Relaxed structures: CaV2O6

Films of CaV2O6 were cut with (001), (010) or (110) faces. Each has the bulk's composition, and bare surfaces. Indices refer to the conventional cell of the ordered crystal (C2/c). The in-plane lattice was held at the bulk's, and all atoms relaxed.

CaV2O6 (C2/c), relaxed in PBEsol:
{"group": "C2/c", "cell": {"a": 10.543, "b": 9.813, "c": 5.911, "beta": 109.75}, "sites": [["Ca", "4e", 0, 0.1069, 0.75], ["O", "8f", 0.1301, 0.0663, 0.1503], ["O", "8f", 0.1401, 0.4995, 0.9556], ["O", "8f", 0.1548, 0.2611, 0.7175], ["V", "8f", 0.2014, 0.4212, 0.7423]]}

CaV2O6 (C2/c), relaxed in r2SCAN:
{"group": "C2/c", "cell": {"a": 10.566, "b": 9.803, "c": 5.903, "beta": 109.82}, "sites": [["Ca", "4e", 0, 0.1073, 0.75], ["O", "8f", 0.1312, 0.0671, 0.1533], ["O", "8f", 0.1395, 0.4967, 0.9536], ["O", "8f", 0.1549, 0.2602, 0.7097], ["V", "8f", 0.2009, 0.4204, 0.7383]]}

The (001) surface of CaV2O6 (C2/c), 11.1 Å film, relaxed in HSE06:
36
Lattice="7.2458 0.0132 0 -0.5074 7.228 0 0 0 23.6328" pbc="T T F"
O 0.938 6.16 6.435
O 0.481 3.555 6.832
O 3.151 4.228 6.909
Ca 0.329 1.297 7.178
O 2.601 1.564 7.243
V 1.443 4.821 7.193
O 5.23 2.051 7.352
V 3.717 2.679 7.605
O 1.265 5.18 8.957
O 0.295 0.317 9.301
O 3.574 2.974 9.369
V 1.028 6.581 9.953
O 2.961 0.126 10.064
Ca 5.291 0.335 10.302
O 4.947 5.204 10.304
V 4.365 3.738 10.71
O 5.546 2.63 11.154
O 0.56 6.075 11.576
O 3.241 3.9 12.057
O 6.008 0.13 12.478
V 6.682 6.25 12.923
Ca 6.263 2.425 13.331
O 6.099 4.784 13.329
O 1.347 2.621 13.569
V 2.773 3.394 13.68
O 4.013 2.429 14.331
O 0.226 7.001 14.264
O 2.536 4.794 14.676
V 0.591 0.067 16.027
O 6.324 0.709 16.281
O 1.707 1.182 16.39
V 2.358 5.154 16.44
Ca 3.979 1.45 16.454
O 0.65 5.747 16.724
O 3.32 6.42 16.801
O 2.863 3.815 17.198

The (001) surface of CaV2O6 (C2/c), 11.1 Å film, relaxed in PBEsol:
36
Lattice="7.2014 0.0008 0 -0.5166 7.1828 0 0 0 23.6328" pbc="T T F"
O 0.921 6.1 6.466
O 0.503 3.437 6.778
O 3.172 4.154 6.927
Ca 0.363 1.186 7.165
V 1.446 4.722 7.196
O 2.602 1.486 7.295
O 5.259 1.948 7.457
V 3.729 2.611 7.666
O 1.232 5.03 8.962
O 0.297 0.274 9.278
O 3.557 2.925 9.421
V 1.018 6.47 9.933
O 2.986 0.054 10.021
Ca 5.283 0.366 10.251
O 4.958 5.199 10.308
V 4.363 3.726 10.747
O 5.548 2.605 11.199
O 0.56 5.987 11.569
O 3.201 3.917 12.064
O 5.93 0.118 12.434
V 6.599 6.18 12.886
O 6.004 4.707 13.325
Ca 6.196 2.357 13.382
O 1.291 2.668 13.612
V 2.742 3.435 13.7
O 0.204 6.979 14.212
O 3.98 2.448 14.354
O 2.528 4.875 14.671
V 0.548 0.111 15.967
O 6.22 0.775 16.175
O 1.675 1.236 16.338
V 2.314 5.183 16.437
Ca 3.914 1.536 16.468
O 0.589 5.751 16.706
O 3.257 6.467 16.855
O 2.84 3.805 17.167

The (001) surface of CaV2O6 (C2/c), 11.1 Å film, relaxed in r2SCAN:
36
Lattice="7.2065 -0.0111 0 -0.5288 7.1871 0 0 0 23.6328" pbc="T T F"
O 1.02 5.968 6.46
O 0.558 3.325 6.793
O 3.247 4.006 6.985
Ca 0.403 1.071 7.19
V 1.513 4.599 7.215
O 2.658 1.35 7.355
O 5.306 1.765 7.69
V 3.767 2.471 7.764
O 1.282 4.931 8.973
O 0.363 0.177 9.3
O 3.508 2.822 9.491
V 1.048 6.362 9.963
O 2.486 7.135 10.081
Ca 5.312 0.384 10.173
O 4.964 5.153 10.204
V 4.353 3.729 10.746
O 5.531 2.631 11.247
O 0.545 5.862 11.583
O 3.202 4.041 12.05
O 5.951 0.074 12.386
V 6.6 6.164 12.886
O 5.99 4.739 13.429
Ca 6.171 2.321 13.46
O 1.26 2.768 13.552
V 2.699 3.541 13.67
O 0.238 7.081 14.142
O 3.913 2.539 14.333
O 2.464 4.972 14.659
V 0.508 0.245 15.868
O 6.176 0.94 15.943
O 1.618 1.366 16.278
Ca 3.873 1.645 16.443
V 2.234 5.304 16.418
O 0.5 5.898 16.648
O 3.189 6.579 16.84
O 2.727 3.936 17.173

The (010) surface of CaV2O6 (C2/c), 9.8 Å film, relaxed in HSE06:
36
Lattice="10.2475 0.0117 0 -1.3611 5.75 0 0 0 22.594" pbc="T T F"
O 7.652 3.139 6.408
O 0.553 5.498 6.408
V 7.387 3.126 7.951
Ca 4.103 4.318 8.049
V 0.819 5.511 7.951
O 3.823 0.095 8.206
O 5.744 2.792 8.206
O 0.557 3.856 8.597
O 7.649 4.781 8.597
O 1.193 1.029 8.753
O 8.374 1.858 8.753
O 3.031 2.936 9.444
O 5.175 5.701 9.444
V 8.186 0.286 9.497
V 1.381 2.601 9.497
Ca 4.783 1.443 9.947
O 8.707 0.348 11.029
O 0.86 2.538 11.029
O 3.583 0.343 11.565
O 5.983 2.544 11.565
Ca -0.34 1.438 12.647
V 3.062 0.28 13.097
V 6.505 2.607 13.097
O 8.155 2.941 13.15
O 0.051 5.695 13.15
O 6.317 1.035 13.841
O 3.25 1.852 13.841
O 5.681 3.862 13.997
O 2.525 4.775 13.997
O 8.947 0.101 14.388
O 0.62 2.786 14.388
Ca -1.021 4.313 14.545
V 2.263 3.12 14.643
V 5.942 5.517 14.643
O 2.529 3.133 16.186
O 5.677 5.504 16.186

The (010) surface of CaV2O6 (C2/c), 9.8 Å film, relaxed in PBEsol:
36
Lattice="10.1969 -0.0005 0 -1.3613 5.7522 0 0 0 22.594" pbc="T T F"
O 7.68 3.146 6.444
O 0.475 5.482 6.444
V 7.371 3.129 7.999
V 0.784 5.499 7.999
Ca 4.077 4.314 8.067
O 3.809 0.085 8.208
O 5.707 2.791 8.208
O 0.518 3.844 8.648
O 7.636 4.784 8.648
O 1.163 1.015 8.814
O 8.353 1.861 8.814
V 8.144 0.279 9.544
V 1.373 2.596 9.544
O 3.034 2.939 9.458
O 5.121 5.689 9.458
Ca 4.758 1.438 9.917
O 8.643 0.334 11.103
O 0.873 2.541 11.103
O 3.545 0.334 11.491
O 5.972 2.541 11.491
Ca -0.34 1.438 12.677
V 3.045 0.279 13.05
V 6.471 2.596 13.05
O 8.133 2.939 13.136
O 0.022 5.689 13.136
O 6.261 1.015 13.78
O 3.255 1.861 13.78
O 5.617 3.843 13.946
O 2.538 4.784 13.946
O 8.907 0.085 14.386
O 0.609 2.791 14.386
Ca -1.021 4.314 14.527
V 2.272 3.129 14.595
V 5.883 5.499 14.595
O 2.582 3.146 16.15
O 5.573 5.481 16.15

The (010) surface of CaV2O6 (C2/c), 9.8 Å film, relaxed in r2SCAN:
36
Lattice="10.2074 0.0183 0 -1.3521 5.7463 0 0 0 22.594" pbc="T T F"
O 7.779 3.12 6.492
O 0.4 5.518 6.492
V 7.419 3.132 8.031
Ca 4.09 4.319 8.037
V 0.761 5.505 8.031
O 3.783 0.092 8.194
O 5.749 2.8 8.194
O 0.508 3.839 8.668
O 7.671 4.798 8.668
O 1.156 1.013 8.906
O 8.376 1.878 8.906
O 3.035 2.955 9.456
O 5.145 5.683 9.456
V 8.155 0.276 9.588
V 1.376 2.616 9.588
Ca 4.766 1.446 9.909
O 8.629 0.294 11.154
O 0.903 2.598 11.154
O 3.525 0.284 11.44
O 6.006 2.607 11.44
Ca -0.338 1.437 12.685
V 3.051 0.266 13.006
V 6.48 2.625 13.006
O 8.138 2.964 13.137
O 0.041 5.674 13.137
O 6.259 1.023 13.688
O 3.272 1.869 13.688
O 5.612 3.849 13.926
O 2.567 4.789 13.926
O 8.886 0.101 14.399
O 0.645 2.791 14.399
V 2.315 3.123 14.563
Ca -1.014 4.31 14.557
V 5.864 5.515 14.563
O 2.675 3.111 16.102
O 5.504 5.527 16.102

The (110) surface of CaV2O6 (C2/c), 14.0 Å film, relaxed in HSE06:
36
Lattice="5.909 0.0004 0 -1.7804 7.0237 0 0 0 26.0647" pbc="T T F"
O 3.472 5.696 6.304
O 3.744 2.956 6.493
Ca 4.332 0.763 6.907
V 3.578 4.394 7.293
O 0.738 6.704 7.562
O 2.073 4.399 8.242
O -0.893 4.575 8.311
V 0.648 5.42 8.579
O 5.207 0.85 8.953
O 0.745 5.947 10.117
V 5.203 1.563 10.416
O 3.714 2.503 10.545
O 0.759 2.535 10.577
V 2.249 2.608 11.534
O 5.156 0.433 11.628
Ca 1.478 6.177 12.25
O 2.254 4 12.359
O 2.208 1.306 12.563
O -0.427 5.559 13.502
O -0.473 2.865 13.706
Ca 0.304 0.687 13.815
O 2.534 6.432 14.437
V -0.468 4.257 14.531
O 1.022 4.329 15.488
O 3.976 4.362 15.52
V 2.487 5.302 15.649
O 1.036 0.917 15.948
O 2.483 6.015 17.112
V 1.133 1.444 17.486
O 2.674 2.289 17.753
O -0.291 2.466 17.823
O 1.044 0.16 18.503
V 4.113 2.471 18.772
Ca 3.358 6.102 19.158
O 3.946 3.909 19.572
O 4.219 1.169 19.761

The (110) surface of CaV2O6 (C2/c), 14.0 Å film, relaxed in PBEsol:
36
Lattice="5.9111 0.0001 0 -1.7813 6.9776 0 0 0 26.0647" pbc="T T F"
O 3.499 5.684 6.343
O 3.775 2.923 6.521
Ca 4.35 0.754 6.929
V 3.603 4.366 7.341
O 0.755 6.673 7.563
O 2.095 4.358 8.293
O -0.872 4.541 8.372
V 0.673 5.394 8.614
O 5.21 0.861 8.956
O 0.773 5.958 10.156
V 5.201 1.576 10.437
O 3.711 2.524 10.566
O 0.758 2.558 10.597
O 5.157 0.422 11.646
V 2.246 2.611 11.567
Ca 1.482 6.158 12.274
O 2.253 4.007 12.421
O 2.209 1.288 12.593
O -0.427 5.532 13.472
O -0.472 2.812 13.644
Ca 0.299 0.661 13.791
O 2.536 6.398 14.418
V -0.464 4.209 14.498
O 1.023 4.262 15.468
O 3.982 4.295 15.498
V 2.492 5.243 15.627
O 1.008 0.862 15.909
O 2.483 5.959 17.109
V 1.108 1.425 17.451
O 2.653 2.278 17.693
O -0.314 2.461 17.771
O 1.026 0.147 18.501
V 4.089 2.453 18.724
Ca 3.343 6.066 19.136
O 3.918 3.897 19.543
O 4.193 1.135 19.721

The (110) surface of CaV2O6 (C2/c), 14.0 Å film, relaxed in r2SCAN:
36
Lattice="5.9032 -0.0053 0 -1.7853 6.9818 0 0 0 26.0647" pbc="T T F"
O 3.484 5.646 6.35
O 3.729 2.896 6.533
Ca 4.342 0.727 6.914
V 3.576 4.337 7.354
O 0.723 6.645 7.554
O 2.075 4.35 8.321
O -0.886 4.503 8.385
V 0.645 5.386 8.623
O 5.236 0.83 8.942
O 0.732 5.976 10.155
V 5.207 1.559 10.414
O 3.707 2.498 10.527
O 0.757 2.569 10.592
V 2.256 2.612 11.549
O 5.162 0.417 11.632
Ca 1.475 6.155 12.273
O 2.284 4.007 12.402
O 2.214 1.296 12.58
O -0.441 5.524 13.484
O -0.511 2.814 13.663
Ca 0.299 0.665 13.792
O 2.514 6.398 14.432
V -0.483 4.208 14.515
O 1.016 4.251 15.473
O 3.969 4.317 15.538
V 2.469 5.256 15.65
O 1.041 0.844 15.91
O 2.44 5.986 17.122
V 1.128 1.435 17.441
O 2.659 2.317 17.68
O -0.302 2.47 17.744
O 1.05 0.176 18.511
V 4.1 2.478 18.71
Ca 3.335 6.088 19.151
O 3.947 3.919 19.532
O 4.192 1.169 19.714
